Relaxed structures: TiWO5

A uniaxial stress strained TiWO5 along [001]. Positive strain is tensile. Indices refer to the conventional cell of the ordered crystal (Pm). The atoms and the rest of the lattice relaxed, so that the only stress is the imposed one.

TiWO5 (Pm), unstable to distortion according to a learned potential, relaxed in PBEsol (VASP):
{"group": "Pm", "cell": {"a": 6.121, "b": 3.709, "c": 7.336, "beta": 92.83}, "sites": [["O", "1a", 0.1121, 0, 0.5128], ["O", "1a", 0.308, 0, 0.206], ["O", "1a", 0.3082, 0, 0.8546], ["O", "1a", 0.6777, 0, 0.2882], ["O", "1a", 0.7121, 0, 0.6424], ["O", "1a", 0.8515, 0, 0.9878], ["O", "1b", 0.0046, 0.5, 0.2465], ["O", "1b", 0.0164, 0.5, 0.7724], ["O", "1b", 0.4353, 0.5, 0.5027], ["O", "1b", 0.5583, 0.5, 0.0107], ["Ti", "1a", 0.4506, 0, 0.4643], ["Ti", "1a", 0.9819, 0, 0.2403], ["W", "1a", 0.5242, 0, 0.0348], ["W", "1a", 0.9851, 0, 0.7365]]}

TiWO5 (Pm), -1.2% uniaxial strain along [001], relaxed in PBEsol (VASP):
{"group": "Pm", "cell": {"a": 6.143, "b": 3.709, "c": 7.247, "beta": 92.66}, "sites": [["O", "1a", 0.1122, 0, 0.5113], ["O", "1a", 0.3082, 0, 0.2054], ["O", "1a", 0.3083, 0, 0.8517], ["O", "1a", 0.6765, 0, 0.2884], ["O", "1a", 0.7128, 0, 0.6428], ["O", "1a", 0.8524, 0, 0.9883], ["O", "1b", 0.0043, 0.5, 0.2447], ["O", "1b", 0.0172, 0.5, 0.7723], ["O", "1b", 0.4344, 0.5, 0.5056], ["O", "1b", 0.56, 0.5, 0.0067], ["Ti", "1a", 0.4489, 0, 0.467], ["Ti", "1a", 0.9819, 0, 0.244], ["W", "1a", 0.5246, 0, 0.0332], ["W", "1a", 0.9843, 0, 0.7387]]}

TiWO5 (Pm), -2.4% uniaxial strain along [001], relaxed in PBEsol (VASP):
{"group": "Pm", "cell": {"a": 6.167, "b": 3.709, "c": 7.159, "beta": 92.48}, "sites": [["O", "1a", 0.1132, 0, 0.5102], ["O", "1a", 0.3082, 0, 0.2046], ["O", "1a", 0.3085, 0, 0.8485], ["O", "1a", 0.6749, 0, 0.2884], ["O", "1a", 0.7139, 0, 0.6431], ["O", "1a", 0.8529, 0, 0.9892], ["O", "1b", 0.0034, 0.5, 0.244], ["O", "1b", 0.0178, 0.5, 0.7729], ["O", "1b", 0.4339, 0.5, 0.5084], ["O", "1b", 0.5615, 0.5, 0.0025], ["Ti", "1a", 0.4477, 0, 0.4697], ["Ti", "1a", 0.9814, 0, 0.2466], ["W", "1a", 0.5247, 0, 0.0314], ["W", "1a", 0.9839, 0, 0.7404]]}

TiWO5 (Pm), -3.6% uniaxial strain along [001], relaxed in PBEsol (VASP):
{"group": "Pm", "cell": {"a": 6.195, "b": 3.708, "c": 7.071, "beta": 92.27}, "sites": [["O", "1a", 0.1148, 0, 0.5094], ["O", "1a", 0.3081, 0, 0.2038], ["O", "1a", 0.3091, 0, 0.845], ["O", "1a", 0.6732, 0, 0.2886], ["O", "1a", 0.7152, 0, 0.6434], ["O", "1a", 0.853, 0, 0.9903], ["O", "1b", 0.0022, 0.5, 0.2443], ["O", "1b", 0.0185, 0.5, 0.7737], ["O", "1b", 0.4337, 0.5, 0.5111], ["O", "1b", 0.5628, 0.5, 0.9986], ["Ti", "1a", 0.4466, 0, 0.4725], ["Ti", "1a", 0.9802, 0, 0.2485], ["W", "1a", 0.5247, 0, 0.0295], ["W", "1a", 0.9839, 0, 0.7416]]}

TiWO5 (Pm), -3.6% uniaxial strain along [001], other dimensions held, relaxed in PBEsol (VASP):
{"group": "Pm", "cell": {"a": 6.12, "b": 3.709, "c": 7.071, "beta": 92.73}, "sites": [["O", "1a", 0.1136, 0, 0.5097], ["O", "1a", 0.3065, 0, 0.2016], ["O", "1a", 0.3098, 0, 0.8426], ["O", "1a", 0.6738, 0, 0.2891], ["O", "1a", 0.7123, 0, 0.6443], ["O", "1a", 0.8546, 0, 0.9906], ["O", "1b", 0.0019, 0.5, 0.2453], ["O", "1b", 0.0177, 0.5, 0.7744], ["O", "1b", 0.4325, 0.5, 0.5092], ["O", "1b", 0.5626, 0.5, 0.9989], ["Ti", "1a", 0.4457, 0, 0.4725], ["Ti", "1a", 0.9828, 0, 0.2494], ["W", "1a", 0.527, 0, 0.0299], ["W", "1a", 0.9853, 0, 0.7426]]}
